Relaxed structures from a DFT study of interstitial Co in ZrO2 (Pca21)

They can include metastable forms and reference structures, such as a clean host or a free molecule. Learned potentials proposed many of the starting structures, and made any amorphous part.

A periodic cell (CoO128Zr64, atomic moments summing to 1.1 μB), relaxed in r2SCAN:
193
Lattice="0 10.1442 10.1948 0 10.1442 -10.1948 -10.5722 10.1442 0" pbc="T T T"
O -1.221 10.369 -8.932
O -3.869 15.034 -8.919
O -6.512 15.423 -8.919
O -9.157 20.136 -8.93
O -1.941 13.045 -8.358
O -7.223 18.113 -8.361
Zr -5.468 14.064 -7.654
Zr -0.145 8.982 -7.623
Zr -2.986 11.324 -7.639
Zr -8.097 16.415 -7.64
Co -0.584 11.724 -7.46
O -1.456 10.323 -6.374
O -4.062 15.032 -6.371
O -6.702 15.405 -6.37
O -9.246 19.94 -6.293
O -0.698 13.02 -5.851
O -0.71 7.949 -5.808
O -3.393 12.345 -5.82
O -6.006 13.027 -5.838
O -8.605 17.347 -5.775
O -3.351 17.407 -5.821
O -5.98 18.095 -5.827
O -8.603 22.465 -5.801
Zr -2.486 8.953 -5.082
Zr -5.158 11.34 -5.078
Zr -7.77 14.037 -5.108
Zr -2.471 14.033 -5.112
Zr -10.403 16.399 -5.098
Zr -5.117 16.395 -5.098
Zr -7.727 19.084 -5.092
Zr -10.337 21.416 -5.073
O -1.219 5.261 -3.823
O -3.861 9.964 -3.815
O -6.507 10.322 -3.816
O -1.21 10.322 -3.815
O -9.148 15.018 -3.814
O -3.854 15.022 -3.823
O -6.501 15.402 -3.816
O -1.215 15.399 -3.828
O -9.121 20.096 -3.781
O -3.857 20.103 -3.824
O -6.49 20.469 -3.812
O -9.139 25.184 -3.814
O -1.939 7.956 -3.267
O -4.585 12.333 -3.26
O -7.209 13.017 -3.298
O -1.929 13.022 -3.296
O -9.87 17.401 -3.258
O -4.574 17.402 -3.274
O -1.934 18.093 -3.284
O -9.838 22.498 -3.266
O -7.211 23.176 -3.275
O -7.207 18.086 -3.245
Zr -0.165 3.891 -2.559
Zr -2.805 6.253 -2.552
Zr -8.087 11.327 -2.578
Zr -2.801 11.333 -2.553
Zr -0.159 14.037 -2.554
Zr -8.094 16.391 -2.55
Zr -2.804 16.399 -2.556
Zr -5.448 8.957 -2.545
Zr -0.157 8.964 -2.544
Zr -5.452 14.036 -2.546
Zr -5.438 19.097 -2.547
Zr -8.084 21.486 -2.541
O -1.426 5.261 -1.275
O -4.072 9.963 -1.268
O -6.715 10.337 -1.274
O -1.431 10.34 -1.27
O -9.365 15.03 -1.262
O -4.075 15.041 -1.273
O -6.727 15.399 -1.259
O -1.429 15.409 -1.275
O -9.359 20.112 -1.258
O -4.065 20.107 -1.28
O -6.711 20.476 -1.271
O -9.358 25.181 -1.267
O -0.734 2.872 -0.754
O -8.636 12.345 -0.786
O -3.352 7.267 -0.724
O -5.996 7.961 -0.721
O -0.715 7.972 -0.719
O -3.357 12.345 -0.732
O -6.003 13.035 -0.719
O -0.712 13.033 -0.733
O -8.643 17.422 -0.733
O -3.354 17.418 -0.726
O -5.994 18.109 -0.707
O -0.713 18.104 -0.735
O -8.638 22.483 -0.714
O -3.366 22.48 -0.726
O -6.012 23.172 -0.738
O -8.634 27.556 -0.721
Zr -10.389 11.327 -0.081
Zr -2.484 3.884 -0.008
Zr -5.123 6.26 -0.008
Zr -7.766 8.97 0.003
Zr -2.49 8.973 -0.003
Zr -5.134 11.334 -0.002
Zr -7.778 14.019 0.018
Zr -2.485 14.04 -0.006
Zr -10.403 16.428 -0.021
Zr -5.13 16.403 0.002
Zr -7.78 19.121 -0.009
Zr -2.478 19.103 -0.003
Zr -10.418 21.481 -0.002
Zr -5.15 21.468 -0.034
Zr -7.776 24.188 -0.001
Zr -10.406 26.559 0.001
O -1.238 5.311 1.256
O -3.868 9.967 1.276
O -6.511 10.336 1.274
O -1.225 10.344 1.275
O -3.857 15.038 1.275
O -9.128 15.099 1.274
O -6.499 15.408 1.285
O -1.218 15.417 1.274
O -9.156 20.108 1.279
O -3.918 20.071 1.261
O -6.528 20.496 1.275
O -9.153 25.186 1.28
O -9.774 12.508 1.65
O -4.583 7.273 1.819
O -1.948 7.98 1.836
O -4.573 12.341 1.82
O -7.208 13.022 1.837
O -1.936 13.037 1.817
O -9.873 17.42 1.833
O -4.587 17.402 1.835
O -7.233 18.115 1.817
O -1.929 18.115 1.819
O -9.872 22.484 1.825
O -4.63 22.506 1.78
O -7.242 23.197 1.831
O -9.846 27.57 1.821
Zr -0.141 4.054 2.532
Zr -2.826 6.283 2.536
Zr -5.453 8.986 2.541
Zr -0.165 8.974 2.543
Zr -2.805 11.338 2.541
Zr -5.447 14.032 2.548
Zr -0.166 14.043 2.541
Zr -2.802 16.412 2.54
Zr -5.476 19.1 2.537
Zr -8.099 21.484 2.543
Zr -8.143 11.328 2.58
Zr -8.073 16.427 2.555
O -1.416 5.296 3.822
O -4.058 9.959 3.823
O -1.427 10.344 3.823
O -6.679 10.351 3.825
O -4.064 15.04 3.825
O -9.338 15.055 3.84
O -6.709 15.412 3.831
O -1.426 15.412 3.821
O -9.362 20.112 3.821
O -4.12 20.102 3.842
O -6.731 20.479 3.829
O -9.357 25.163 3.824
O -0.703 7.975 4.384
O -3.353 12.34 4.367
O -5.978 13.047 4.39
O -0.714 13.034 4.366
O -8.643 17.421 4.375
O -3.354 17.416 4.374
O -6.011 18.091 4.362
O -8.643 22.481 4.378
Zr -2.484 8.97 5.084
Zr -5.124 11.328 5.089
Zr -7.753 14.041 5.104
Zr -2.482 14.04 5.085
Zr -10.409 16.429 5.112
Zr -5.124 16.403 5.089
Zr -7.775 19.111 5.092
Zr -10.418 21.48 5.087
O -1.224 10.334 6.367
O -3.86 15.033 6.374
O -6.499 15.408 6.377
O -9.156 20.1 6.364
O -4.579 12.335 6.925
O -1.938 13.03 6.908
O -9.864 17.407 6.928
O -4.579 17.41 6.92
O -7.222 18.101 6.921
O -9.872 22.472 6.919
Zr -0.174 8.962 7.627
Zr -2.808 11.336 7.633
Zr -5.444 14.035 7.641
Zr -8.084 16.406 7.65
O -1.425 10.33 8.908
O -4.068 15.031 8.924
O -6.709 15.41 8.926
O -9.347 20.092 8.902

A periodic cell (CoO128Zr64, charge +2, atomic moments summing to 1 μB), relaxed in r2SCAN:
193
Lattice="0 10.1442 10.1948 0 10.1442 -10.1948 -10.5722 10.1442 0" pbc="T T T"
O -1.209 10.331 -8.906
O -3.862 15.054 -8.921
O -6.5 15.43 -8.916
O -1.943 13.035 -8.377
O -7.204 18.12 -8.365
Zr -0.173 8.957 -7.636
Zr -2.811 11.344 -7.634
Zr -5.447 14.044 -7.649
Zr -8.086 16.399 -7.643
O -1.443 10.335 -6.355
O -4.066 15.041 -6.368
O -6.711 15.412 -6.367
O -9.39 20.116 -6.335
O -0.719 7.95 -5.836
O -3.362 12.338 -5.808
O -5.994 13.037 -5.817
O -0.728 13.037 -5.825
O -8.64 17.416 -5.828
O -3.352 17.42 -5.824
O -5.988 18.097 -5.829
O -8.682 22.509 -5.779
Zr -2.493 8.956 -5.103
Zr -5.128 11.338 -5.09
Zr -7.762 14.04 -5.1
Zr -2.488 14.043 -5.102
Zr -10.412 16.403 -5.106
Zr -5.123 16.402 -5.099
Zr -7.771 19.094 -5.072
Zr -10.453 21.496 -5.067
O -1.213 5.273 -3.817
O -3.867 9.957 -3.825
O -6.512 10.339 -3.775
O -1.226 10.327 -3.816
O -9.149 15.037 -3.82
O -3.872 15.024 -3.813
O -6.503 15.406 -3.821
O -1.23 15.411 -3.815
O -9.145 20.118 -3.809
O -3.86 20.115 -3.812
O -6.495 20.486 -3.81
O -9.155 25.176 -3.821
O -1.926 7.963 -3.27
O -7.208 13.033 -3.268
O -1.917 13.022 -3.292
O -9.85 17.43 -3.292
O -4.573 17.414 -3.272
O -7.206 18.112 -3.271
O -1.933 18.109 -3.26
O -7.208 23.181 -3.297
O -4.569 12.333 -3.249
O -9.872 22.48 -3.248
Zr -0.167 3.905 -2.557
Zr -2.792 6.266 -2.552
Zr -5.437 8.936 -2.552
Zr -0.143 8.98 -2.551
Zr -8.131 11.334 -2.632
Zr -2.774 11.319 -2.59
Zr -5.439 14.034 -2.558
Zr -8.098 16.431 -2.578
Zr -2.811 16.406 -2.558
Zr -0.158 14.041 -2.545
Zr -5.431 19.123 -2.541
Zr -8.08 21.486 -2.546
O -1.42 5.272 -1.27
O -4.023 9.941 -1.281
O -1.403 10.352 -1.268
O -4.063 15.026 -1.262
O -9.356 15.074 -1.278
O -1.415 15.432 -1.268
O -6.677 15.461 -1.294
O -9.341 20.11 -1.263
O -4.062 20.119 -1.264
O -6.702 20.492 -1.264
O -9.345 25.187 -1.275
O -6.806 10.43 -1.179
O -3.277 12.374 -0.768
O -8.649 12.462 -0.779
O -8.648 27.549 -0.751
O -0.692 2.896 -0.725
O -3.348 7.274 -0.727
O -5.998 7.998 -0.719
O -0.69 7.968 -0.732
O -6.005 13.013 -0.663
O -0.684 13.065 -0.706
O -8.621 17.408 -0.718
O -3.341 17.413 -0.724
O -5.976 18.124 -0.709
O -0.699 18.121 -0.708
O -8.622 22.492 -0.722
O -3.35 22.5 -0.731
O -5.989 23.192 -0.728
Zr -2.484 3.903 -0.001
Zr -5.114 6.267 -0.005
Zr -7.798 8.871 0.03
Zr -2.437 8.951 -0.001
Zr -10.456 11.342 0.025
Zr -4.856 11.344 0.014
Zr -2.447 14.084 0.006
Zr -7.788 14.248 -0.039
Zr -10.421 16.428 0.011
Zr -5.095 16.434 -0.003
Zr -7.76 19.12 0.001
Zr -2.483 19.119 0.002
Zr -10.393 21.492 0.001
Zr -5.122 21.49 0.003
Zr -7.761 24.193 -0.003
Zr -10.415 26.549 -0.009
Co -7.293 11.645 0.216
O -1.214 5.267 1.281
O -9.091 10.01 1.295
O -3.781 9.982 1.299
O -1.181 10.342 1.293
O -6.426 10.386 1.281
O -9.145 15.063 1.288
O -3.849 15.05 1.284
O -6.507 15.398 1.278
O -1.206 15.427 1.284
O -9.127 20.118 1.284
O -3.852 20.117 1.285
O -6.494 20.491 1.29
O -9.145 25.196 1.277
O -7.292 12.924 1.658
O -4.565 7.295 1.817
O -1.908 7.951 1.813
O -4.513 12.374 1.817
O -1.914 13.043 1.818
O -9.855 17.425 1.829
O -4.572 17.417 1.83
O -7.214 18.11 1.835
O -1.93 18.107 1.831
O -9.847 22.491 1.838
O -4.575 22.493 1.828
O -7.217 23.193 1.829
O -9.829 27.596 1.792
O -9.9 12.335 1.857
Zr -2.798 6.268 2.547
Zr -5.424 14.047 2.532
Zr -0.15 14.038 2.545
Zr -5.443 19.123 2.547
Zr -0.173 3.898 2.555
Zr -5.423 8.962 2.573
Zr -0.144 8.974 2.553
Zr -2.747 11.355 2.59
Zr -8.096 16.441 2.573
Zr -2.797 16.414 2.553
Zr -8.077 21.487 2.553
Zr -8.155 11.324 2.707
O -1.43 5.27 3.83
O -4.072 9.979 3.835
O -6.729 10.305 3.85
O -1.416 10.329 3.848
O -9.357 15.039 3.832
O -4.081 15.017 3.816
O -6.705 15.395 3.811
O -1.426 15.405 3.831
O -9.345 20.108 3.83
O -4.076 20.108 3.834
O -6.706 20.484 3.849
O -9.349 25.184 3.824
O -6.054 12.98 4.264
O -0.707 7.962 4.38
O -3.358 12.35 4.389
O -0.719 13.023 4.361
O -8.636 17.409 4.39
O -3.357 17.398 4.377
O -6.001 18.098 4.375
O -8.635 22.478 4.397
Zr -2.479 8.959 5.114
Zr -5.128 11.338 5.101
Zr -2.478 14.044 5.103
Zr -7.765 14.066 5.102
Zr -10.427 16.408 5.102
Zr -5.126 16.403 5.081
Zr -7.76 19.108 5.096
Zr -10.419 21.473 5.086
O -1.216 10.345 6.392
O -3.86 15.055 6.37
O -6.506 15.412 6.362
O -9.16 20.095 6.366
O -4.573 12.359 6.903
O -1.926 13.046 6.926
O -9.867 17.413 6.93
O -4.578 17.427 6.914
O -7.218 18.113 6.938
O -9.865 22.491 6.912
Zr -2.802 11.342 7.644
Zr -5.442 14.046 7.649
Zr -8.095 16.397 7.623
Zr -0.163 8.971 7.66
O -1.437 10.351 8.942
O -4.064 15.047 8.923
O -6.705 15.431 8.919
O -9.377 20.162 8.935

A periodic cell (CoO128Zr64, charge +4, atomic moments summing to 1 μB), relaxed in r2SCAN:
193
Lattice="0 10.1442 10.1948 0 10.1442 -10.1948 -10.5722 10.1442 0" pbc="T T T"
O -3.852 14.994 -8.897
O -6.513 15.418 -8.913
O -9.099 20.142 -8.902
O -1.092 10.444 -8.776
O -7.21 18.089 -8.391
O -1.821 12.874 -8.215
Zr -8.091 16.398 -7.677
Zr -0.146 8.796 -7.622
Zr -3.161 11.317 -7.634
Zr -5.503 14.081 -7.634
Co -0.6 11.608 -7.395
O -9.867 20.609 -6.576
O -1.688 10.467 -6.377
O -4.102 15.056 -6.361
O -6.752 15.433 -6.349
O -6.87 20.39 -6.313
O -0.608 12.879 -6.076
O -8.772 17.618 -5.99
O -3.471 12.412 -5.859
O -0.755 8.009 -5.829
O -6.04 13.042 -5.831
O -3.363 17.41 -5.819
O -6.003 18.063 -5.807
O -8.625 22.517 -5.721
Zr -2.543 8.947 -5.072
Zr -7.794 14.026 -5.099
Zr -2.546 14.057 -5.118
Zr -10.441 16.406 -5.101
Zr -5.134 16.388 -5.083
Zr -5.213 11.363 -5.043
Zr -7.701 18.991 -4.96
Zr -10.45 21.608 -4.731
O -9.116 20.167 -3.907
O -1.211 5.265 -3.821
O -3.861 9.983 -3.807
O -1.212 10.236 -3.79
O -6.516 10.323 -3.787
O -9.163 15.042 -3.824
O -3.843 14.99 -3.82
O -6.507 15.389 -3.801
O -1.251 15.376 -3.827
O -3.838 20.097 -3.796
O -6.451 20.437 -3.768
O -9.155 25.17 -3.805
O -1.715 12.838 -3.564
O -9.794 17.451 -3.35
O -1.925 7.913 -3.313
O -4.526 12.369 -3.272
O -7.201 13.001 -3.29
O -4.56 17.379 -3.273
O -1.926 18.087 -3.272
O -7.167 23.155 -3.292
O -7.166 18.049 -3.236
O -9.758 22.53 -3.096
Zr -0.17 3.881 -2.559
Zr -2.81 6.251 -2.555
Zr -8.084 11.314 -2.558
Zr -2.806 16.398 -2.561
Zr -5.456 8.945 -2.529
Zr -0.156 8.91 -2.527
Zr -2.804 11.319 -2.542
Zr -5.452 14.027 -2.528
Zr -0.168 14.102 -2.513
Zr -8.095 16.349 -2.531
Zr -5.386 19.078 -2.513
Zr -8.002 21.478 -2.514
O -1.426 5.249 -1.282
O -4.062 9.963 -1.267
O -1.425 10.326 -1.27
O -9.354 15.027 -1.272
O -4.07 15.046 -1.271
O -6.713 15.402 -1.259
O -1.428 15.396 -1.278
O -9.337 20.092 -1.312
O -4.046 20.1 -1.262
O -6.686 20.449 -1.255
O -9.339 25.158 -1.263
O -6.713 10.338 -1.241
O -0.732 7.944 -0.754
O -3.361 12.357 -0.772
O -0.743 13.017 -0.77
O -8.666 17.415 -0.75
O -6.016 23.149 -0.761
O -0.729 2.877 -0.71
O -3.36 7.259 -0.729
O -5.992 7.95 -0.725
O -8.652 12.337 -0.717
O -6.01 13.026 -0.718
O -3.363 17.424 -0.744
O -5.996 18.096 -0.696
O -0.724 18.099 -0.71
O -8.603 22.435 -0.663
O -3.356 22.465 -0.687
O -8.638 27.549 -0.728
Zr -2.509 3.898 -0.052
Zr -10.37 11.31 -0.109
Zr -5.123 6.26 -0.007
Zr -7.766 8.96 0.015
Zr -2.504 8.974 0.006
Zr -5.129 11.32 0.006
Zr -7.755 14.034 -0.008
Zr -2.497 14.027 0.021
Zr -10.413 16.426 -0.031
Zr -5.143 16.391 0.008
Zr -7.787 19.111 -0.008
Zr -2.506 19.055 -0.013
Zr -10.418 21.468 -0.019
Zr -5.17 21.458 -0.043
Zr -7.77 24.162 0.011
Zr -10.405 26.527 -0.029
O -1.28 5.27 1.242
O -3.872 9.958 1.291
O -1.234 10.338 1.278
O -6.487 10.353 1.327
O -9.155 15.05 1.266
O -3.874 15.038 1.279
O -6.519 15.4 1.284
O -1.229 15.421 1.276
O -9.179 20.086 1.264
O -3.925 20.062 1.265
O -6.538 20.489 1.286
O -9.159 25.169 1.278
O -9.846 27.53 1.748
O -4.59 7.259 1.824
O -1.949 7.956 1.816
O -9.897 12.422 1.809
O -4.58 12.359 1.798
O -7.275 13.037 1.828
O -1.948 13.041 1.83
O -9.901 17.376 1.829
O -4.585 17.409 1.819
O -7.262 18.1 1.813
O -1.93 18.146 1.824
O -9.896 22.484 1.81
O -4.67 22.536 1.755
O -7.255 23.2 1.85
Zr -0.131 4.152 2.495
Zr -2.85 6.294 2.545
Zr -0.182 8.968 2.543
Zr -5.451 14.036 2.549
Zr -2.831 16.393 2.542
Zr -5.524 19.073 2.548
Zr -8.129 21.479 2.539
Zr -5.472 8.956 2.56
Zr -2.825 11.338 2.557
Zr -8.05 11.351 2.608
Zr -0.168 14.038 2.551
Zr -8.084 16.423 2.565
O -1.433 5.216 3.82
O -4.137 9.982 3.847
O -1.463 10.329 3.839
O -4.075 15.043 3.822
O -9.373 15.069 3.843
O -6.716 15.402 3.831
O -1.44 15.439 3.832
O -9.4 20.117 3.825
O -6.786 20.484 3.848
O -9.368 25.244 3.834
O -4.22 20.137 3.853
O -6.015 12.987 4.329
O -3.385 17.44 4.343
O -0.732 7.95 4.375
O -3.367 12.344 4.383
O -0.721 13.047 4.379
O -8.663 17.42 4.374
O -6.043 18.08 4.354
O -8.683 22.503 4.364
Zr -2.499 8.968 5.104
Zr -5.128 11.344 5.14
Zr -2.487 14.038 5.094
Zr -7.751 14.057 5.117
Zr -10.417 16.447 5.135
Zr -5.139 16.407 5.095
Zr -7.798 19.112 5.101
Zr -10.434 21.479 5.1
O -1.222 10.335 6.408
O -3.864 15.036 6.377
O -6.496 15.41 6.386
O -9.161 20.103 6.374
O -4.551 12.331 6.937
O -1.935 13.035 6.933
O -9.868 17.394 6.941
O -4.567 17.425 6.902
O -7.223 18.097 6.924
O -9.861 22.471 6.946
Zr -0.168 8.949 7.642
Zr -5.44 14.041 7.644
Zr -2.79 11.333 7.657
Zr -8.066 16.405 7.659
O -4.049 15.01 8.937
O -6.692 15.397 8.932
O -9.341 20.081 8.906
O -1.412 10.327 8.99

A periodic cell (CoO64Zr32, charge -1), relaxed in r2SCAN:
97
Lattice="10.5722 0 0 5.2861 -10.1442 0 5.2861 0 -10.1948" pbc="T T T"
Zr 10.744 -9 -10.173
Zr 16.026 -8.983 -10.172
Zr 18.676 -6.28 -10.188
Zr 10.74 -3.898 -10.181
Zr 8.091 -1.215 -10.184
Zr 13.399 -1.206 -10.178
O 14.651 -9.986 -8.903
O 19.96 -10.001 -8.884
O 12.019 -5.285 -8.912
O 17.291 -5.297 -8.914
O 9.373 -4.929 -8.949
O 14.656 -4.909 -8.93
O 6.74 -0.224 -8.886
O 12.017 -0.212 -8.893
O 11.304 -8.001 -8.355
O 16.572 -7.985 -8.351
O 8.656 -7.298 -8.365
O 13.936 -7.275 -8.361
O 6.004 -2.899 -8.432
O 8.674 -2.236 -8.386
O 13.949 -2.216 -8.351
O 11.296 -2.925 -8.332
Zr 10.443 -6.278 -7.671
Zr 13.099 -3.926 -7.654
Zr 13.064 -8.968 -7.635
Zr 18.352 -8.979 -7.623
Zr 15.716 -6.267 -7.648
Zr 7.785 -3.922 -7.646
Zr 5.157 -1.236 -7.603
Zr 10.416 -1.217 -7.635
O 9.277 -4.968 -6.456
O 14.471 -9.945 -6.371
O 6.536 -5.288 -6.381
O 11.883 -5.328 -6.384
O 14.49 -4.899 -6.378
O 6.487 -0.133 -6.351
O 9.148 -9.976 -6.346
O 11.803 -0.226 -6.349
O 7.091 -2.705 -6.023
O 7.213 -7.97 -5.815
O 12.531 -7.981 -5.777
O 9.871 -7.281 -5.814
O 15.169 -7.27 -5.802
O 12.539 -2.904 -5.836
O 4.576 -2.209 -5.775
O 9.841 -2.22 -5.811
Zr 16.049 -8.972 -5.091
Zr 10.714 -8.945 -5.078
Zr 13.417 -6.267 -5.11
Zr 8.088 -6.216 -5.1
Zr 10.845 -3.937 -5.127
Zr 13.396 -1.204 -5.088
Zr 8.073 -1.065 -5.058
Zr 5.56 -3.916 -5.032
Co 8.349 -3.468 -4.895
O 9.31 -4.853 -3.863
O 9.339 -9.96 -3.801
O 14.624 -9.932 -3.803
O 11.983 -5.305 -3.82
O 14.605 -4.886 -3.821
O 6.674 -0.194 -3.773
O 11.991 -0.219 -3.809
O 6.589 -5.466 -3.738
O 8.642 -7.272 -3.261
O 11.291 -2.918 -3.28
O 5.966 -8.041 -3.212
O 11.274 -7.97 -3.229
O 13.907 -7.273 -3.245
O 5.92 -2.923 -3.184
O 3.328 -2.184 -3.236
O 8.644 -2.154 -3.188
Zr 13.063 -3.916 -2.555
Zr 7.759 -8.975 -2.543
Zr 13.047 -8.97 -2.514
Zr 5.093 -6.295 -2.531
Zr 10.393 -6.27 -2.547
Zr 7.686 -3.932 -2.536
Zr 5.1 -1.184 -2.52
Zr 10.409 -1.21 -2.547
O 9.144 -9.974 -1.251
O 11.798 -5.293 -1.277
O 3.86 -4.912 -1.27
O 9.149 -4.917 -1.286
O 14.443 -9.969 -1.246
O 6.489 -5.286 -1.23
O 1.225 -0.218 -1.248
O 6.504 -0.208 -1.24
O 7.234 -7.984 -0.7
O 12.517 -7.987 -0.691
O 4.585 -7.297 -0.68
O 9.88 -7.284 -0.717
O 1.95 -2.913 -0.73
O 7.218 -2.891 -0.67
O 4.58 -2.2 -0.699
O 9.88 -2.208 -0.713
Zr 8.101 -6.277 -0.006
Zr 10.748 -3.908 -0.021

A periodic cell (CoO64Zr32, charge +4, net moment 1 μB), relaxed in HSE06:
97
Lattice="10.5722 0 0 5.2861 -10.1442 0 5.2861 0 -10.1948" pbc="T T T"
Zr 13.41 -6.269 -10.192
Zr 8.111 -1.191 -10.193
O 9.334 -4.924 -8.952
O 11.962 -0.231 -8.953
O 14.674 -9.972 -8.898
O 17.329 -5.309 -8.904
O 12.008 -5.239 -8.932
O 14.656 -4.881 -8.933
O 6.796 -0.16 -8.925
O 20.114 -9.868 -8.788
O 16.459 -7.871 -8.507
O 6.047 -2.928 -8.472
O 8.665 -2.264 -8.46
O 11.231 -7.89 -8.392
O 13.861 -7.25 -8.395
O 11.289 -2.892 -8.413
O 13.961 -2.163 -8.407
O 8.748 -7.468 -8.234
Zr 10.467 -6.029 -7.684
Zr 7.76 -3.902 -7.667
Zr 13.057 -3.853 -7.653
Zr 5.171 -1.361 -7.657
Zr 17.918 -8.95 -7.626
Zr 13.096 -8.941 -7.583
Zr 15.659 -6.202 -7.639
Zr 10.327 -1.253 -7.639
Co 9.954 -8.716 -7.428
O 11.243 -9.813 -6.613
O 8.834 -9.847 -6.437
O 6.469 -5.166 -6.366
O 11.787 -5.199 -6.362
O 9.132 -4.971 -6.381
O 14.417 -4.863 -6.368
O 11.524 -0.083 -6.352
O 14.17 -10.108 -6.313
O 9.951 -7.464 -6.11
O 7.1 -2.69 -6.014
O 17.641 -7.839 -5.871
O 15.092 -7.317 -5.926
O 12.475 -2.805 -5.895
O 9.816 -2.305 -5.852
O 4.547 -2.157 -5.885
O 12.516 -7.903 -5.745
Zr 8.043 -6.258 -5.114
Zr 13.425 -6.264 -5.083
Zr 5.428 -3.858 -5.1
Zr 10.778 -3.884 -5.052
Zr 13.361 -1.191 -5.091
Zr 15.942 -8.894 -4.972
Zr 8.157 -1.343 -4.942
Zr 10.756 -8.803 -4.737
O 6.79 -0.117 -3.916
O 9.422 -10.066 -3.814
O 6.767 -5.272 -3.836
O 12.049 -5.265 -3.806
O 9.374 -4.939 -3.829
O 14.719 -4.922 -3.81
O 12.082 -0.153 -3.824
O 14.734 -10.05 -3.723
O 8.925 -7.471 -3.598
O 14.081 -7.368 -3.35
O 6.139 -2.836 -3.394
O 3.437 -2.279 -3.386
O 6.142 -7.91 -3.283
O 11.366 -2.884 -3.314
O 8.757 -2.287 -3.239
O 11.463 -7.897 -3.111
Zr 7.848 -8.976 -2.577
Zr 5.166 -1.257 -2.556
Zr 13.176 -8.99 -2.495
Zr 5.16 -6.27 -2.53
Zr 10.443 -6.214 -2.52
Zr 7.8 -3.948 -2.541
Zr 13.12 -3.899 -2.545
Zr 10.506 -1.257 -2.485
O 9.182 -9.997 -1.284
O 11.843 -5.301 -1.26
O 6.532 -5.244 -1.278
O 3.879 -4.948 -1.277
O 9.191 -4.917 -1.286
O 1.289 -0.19 -1.302
O 6.551 -0.218 -1.333
O 14.493 -10.006 -1.177
O 7.23 -7.933 -0.779
O 4.573 -7.315 -0.755
O 9.815 -7.316 -0.833
O 1.931 -2.867 -0.799
O 7.213 -2.875 -0.776
O 4.576 -2.249 -0.818
O 12.549 -8.014 -0.672
O 9.875 -2.228 -0.707
Zr 5.533 -8.99 -0.111
Zr 10.713 -9.005 -0.081
Zr 13.379 -6.301 -0.034
Zr 5.452 -3.884 -0.026
Zr 10.782 -3.921 -0.035
Zr 8.071 -1.251 -0.021

A periodic cell (CoO64Zr32, charge +3), relaxed in HSE06:
97
Lattice="10.5722 0 0 5.2861 -10.1442 0 5.2861 0 -10.1948" pbc="T T T"
Zr 13.406 -6.273 -10.187
O 11.962 -0.232 -8.95
O 14.672 -9.973 -8.904
O 17.332 -5.305 -8.906
O 12.02 -5.231 -8.926
O 9.348 -4.934 -8.946
O 14.665 -4.888 -8.931
O 6.799 -0.165 -8.926
O 20.104 -9.92 -8.836
O 16.467 -7.882 -8.496
O 6.046 -2.92 -8.465
O 8.666 -2.265 -8.46
O 11.247 -7.876 -8.415
O 13.875 -7.25 -8.393
O 11.287 -2.889 -8.406
O 13.954 -2.186 -8.416
O 8.732 -7.469 -8.254
Zr 10.472 -6.068 -7.672
Zr 7.766 -3.907 -7.668
Zr 5.155 -1.338 -7.663
Zr 17.955 -8.958 -7.624
Zr 13.068 -8.937 -7.592
Zr 15.668 -6.212 -7.642
Zr 13.061 -3.856 -7.649
Zr 10.327 -1.246 -7.64
Co 9.939 -8.73 -7.435
O 11.257 -9.839 -6.606
O 8.829 -9.886 -6.431
O 6.476 -5.177 -6.368
O 11.795 -5.201 -6.36
O 9.136 -4.946 -6.378
O 14.422 -4.869 -6.366
O 11.52 -0.088 -6.354
O 14.167 -10.106 -6.329
O 9.942 -7.401 -6.06
O 7.116 -2.713 -5.998
O 17.652 -7.85 -5.866
O 15.104 -7.307 -5.913
O 12.478 -2.81 -5.89
O 4.551 -2.169 -5.882
O 12.527 -7.905 -5.756
O 9.825 -2.292 -5.845
Zr 8.074 -6.27 -5.125
Zr 13.419 -6.264 -5.083
Zr 5.437 -3.864 -5.103
Zr 10.778 -3.884 -5.057
Zr 13.364 -1.186 -5.096
Zr 15.948 -8.897 -4.985
Zr 8.151 -1.333 -4.954
Zr 10.745 -8.801 -4.796
O 6.785 -0.124 -3.913
O 9.42 -10.049 -3.817
O 6.774 -5.274 -3.834
O 12.054 -5.259 -3.803
O 9.385 -4.936 -3.826
O 14.721 -4.919 -3.809
O 12.074 -0.158 -3.824
O 14.725 -10.043 -3.743
O 8.877 -7.443 -3.547
O 6.129 -2.841 -3.385
O 3.433 -2.267 -3.369
O 6.117 -7.92 -3.278
O 14.065 -7.354 -3.34
O 11.361 -2.881 -3.31
O 8.749 -2.282 -3.247
O 11.443 -7.899 -3.14
Zr 7.839 -8.974 -2.573
Zr 5.166 -1.247 -2.563
Zr 13.16 -8.989 -2.51
Zr 5.16 -6.269 -2.529
Zr 10.444 -6.219 -2.519
Zr 7.797 -3.946 -2.539
Zr 13.12 -3.896 -2.543
Zr 10.499 -1.245 -2.496
O 9.181 -9.994 -1.285
O 11.836 -5.296 -1.258
O 6.526 -5.24 -1.274
O 3.874 -4.945 -1.272
O 9.182 -4.918 -1.282
O 1.281 -0.191 -1.295
O 6.545 -0.212 -1.33
O 14.488 -10.002 -1.206
O 7.236 -7.933 -0.783
O 4.576 -7.313 -0.754
O 9.828 -7.312 -0.817
O 1.936 -2.87 -0.791
O 7.22 -2.869 -0.768
O 4.581 -2.244 -0.815
O 12.544 -8.007 -0.687
O 9.88 -2.228 -0.719
Zr 5.522 -8.989 -0.086
Zr 10.716 -9.004 -0.072
Zr 13.389 -6.309 -0.021
Zr 5.456 -3.88 -0.016
Zr 10.78 -3.918 -0.027
Zr 2.826 -1.189 0
Zr 8.09 -1.233 -0.015
